NaScBi2O6 (R3)

The starting structure is a calculated one from the Alexandria database (agm004951491).

Method
We optimised the atoms and lattice with plane-wave r2SCAN in our DFT code, keeping the symmetry. For comparison we relaxed it with PBEsol (our DFT code) and the machine-learned potential SevenNet-0.

Computing times, on virtual CPUs of a shared AMD EPYC server
Method | k-points | One run
r2SCAN (our DFT code) | 6×6×6 | 71 s on 1 CPU
r2SCAN (VASP) | 6×6×6 | not given
PBEsol (our DFT code) | 6×6×6 | 51 s on 1 CPU
SCAN (VASP) | 6×6×6 | not given
TASK (VASP) | 6×6×6 | not given
r2SCAN0 (our DFT code) | 2×2×2 | 38 s on 1 CPU
HSE06 (VASP) | 2×2×2 | not given
SevenNet-0 | n/a | under 1 s on 1 CPU
One run is the wall time to compute the 10-atom cell from scratch, at fixed geometry with those k-points, plus any analysis of its bands, orbitals and charges, which differs between methods. Semilocal runs correct the energies, forces and stresses of r2SCAN0 (our DFT code) and HSE06 (VASP) for a coarse k-mesh, and a single run's time leaves them out.

Structure
The crystal is trigonal (R3). Its primitive cell in POSCAR format:
NaScBi2O6
1.0
2.8021 1.6178 5.1602
-2.8021 1.6178 5.1602
0 -3.2355 5.1602
O Na Sc Bi
6 1 1 2
Direct
0.5893 0.8474 0.1867
0.8474 0.1867 0.5893
0.1867 0.5893 0.8474
0.4304 0.0786 0.6578
0.0786 0.6578 0.4304
0.6578 0.4304 0.0786
0.9988 0.9988 0.9988
0.4819 0.4819 0.4819
0.7861 0.7861 0.7861
0.274 0.274 0.274

Na has 6 O at 2.34 to 2.55 Å; Sc has 6 O at 2.08 to 2.18 Å; Bi has 6 O at 2.09 to 2.42 Å.

Properties
Formation energy (eV/atom): r2SCAN gives −1.892, PBEsol gives −1.800, SevenNet-0 gives −1.789
Bulk modulus (GPa): PBEsol gives 103, SevenNet-0 gives 85
Shear modulus (GPa): PBEsol gives 47, SevenNet-0 gives 38

Stability
At 0 K, PBEsol finds no imaginary vibration at the zone centre.